Relaxed structures: Yb3InC

In Yb3InC, one C atom in 7 was replaced by N, Si or Ge. All runs used one cell of 35 atoms, in which the atoms and the lattice relaxed.

N substituting for C in Yb3InC (Pm-3m), 1 in 7, relaxed in r2SCAN:
{"group": "R-3", "cell": {"a": 18.251, "c": 8.446}, "sites": [["C", "18f", 0.0481, 0.2383, 0.1664], ["In", "3a", 0, 0, 0], ["In", "18f", 0.0476, 0.2374, 0.6661], ["N", "3b", 0, 0, 0.5], ["Yb", "9e", 0, 0.5, 0], ["Yb", "18f", 0.0239, 0.1179, 0.3348], ["Yb", "18f", 0.0242, 0.6189, 0.3337], ["Yb", "18f", 0.0707, 0.8572, 0.0003]]}

N substituting for C in Yb3InC (Pm-3m), 1 in 7, relaxed in PBEsol:
{"group": "R-3", "cell": {"a": 18.047, "c": 8.352}, "sites": [["C", "18f", 0.0478, 0.2379, 0.1668], ["In", "3a", 0, 0, 0], ["In", "18f", 0.0475, 0.2373, 0.6661], ["N", "3b", 0, 0, 0.5], ["Yb", "9e", 0, 0.5, 0], ["Yb", "18f", 0.0238, 0.118, 0.3348], ["Yb", "18f", 0.024, 0.619, 0.3335], ["Yb", "18f", 0.0711, 0.8572, 0.0002]]}

Si substituting for C in Yb3InC (Pm-3m), 1 in 7, relaxed in r2SCAN:
{"group": "R-3", "cell": {"a": 18.556, "c": 8.599}, "sites": [["C", "18f", 0.0475, 0.2412, 0.1624], ["In", "3a", 0, 0, 0], ["In", "18f", 0.0466, 0.2354, 0.665], ["Si", "3b", 0, 0, 0.5], ["Yb", "9e", 0, 0.5, 0], ["Yb", "18f", 0.0227, 0.6209, 0.336], ["Yb", "18f", 0.024, 0.1279, 0.3159], ["Yb", "18f", 0.0742, 0.8555, 0.9997]]}

Si substituting for C in Yb3InC (Pm-3m), 1 in 7, relaxed in PBEsol:
{"group": "R-3", "cell": {"a": 18.342, "c": 8.499}, "sites": [["C", "18f", 0.0477, 0.2415, 0.1616], ["In", "3a", 0, 0, 0], ["In", "18f", 0.0465, 0.2349, 0.6644], ["Si", "3b", 0, 0, 0.5], ["Yb", "9e", 0, 0.5, 0], ["Yb", "18f", 0.0227, 0.621, 0.3368], ["Yb", "18f", 0.0241, 0.1282, 0.3155], ["Yb", "18f", 0.0742, 0.8554, 0.9997]]}

Ge substituting for C in Yb3InC (Pm-3m), 1 in 7, relaxed in r2SCAN (doubtful):
{"group": "R-3", "cell": {"a": 18.577, "c": 8.61}, "sites": [["C", "18f", 0.0476, 0.2416, 0.1618], ["Ge", "3b", 0, 0, 0.5], ["In", "3a", 0, 0, 0], ["In", "18f", 0.0465, 0.2354, 0.665], ["Yb", "9e", 0, 0.5, 0], ["Yb", "18f", 0.0227, 0.6211, 0.3361], ["Yb", "18f", 0.0239, 0.1285, 0.3147], ["Yb", "18f", 0.0743, 0.8553, 0.9999]]}

Ge substituting for C in Yb3InC (Pm-3m), 1 in 7, relaxed in PBEsol:
{"group": "R-3", "cell": {"a": 18.367, "c": 8.511}, "sites": [["C", "18f", 0.0478, 0.242, 0.1609], ["Ge", "3b", 0, 0, 0.5], ["In", "3a", 0, 0, 0], ["In", "18f", 0.0465, 0.2349, 0.6644], ["Yb", "9e", 0, 0.5, 0], ["Yb", "18f", 0.0227, 0.6212, 0.3371], ["Yb", "18f", 0.0241, 0.1289, 0.3142], ["Yb", "18f", 0.0743, 0.8552, 0.9997]]}
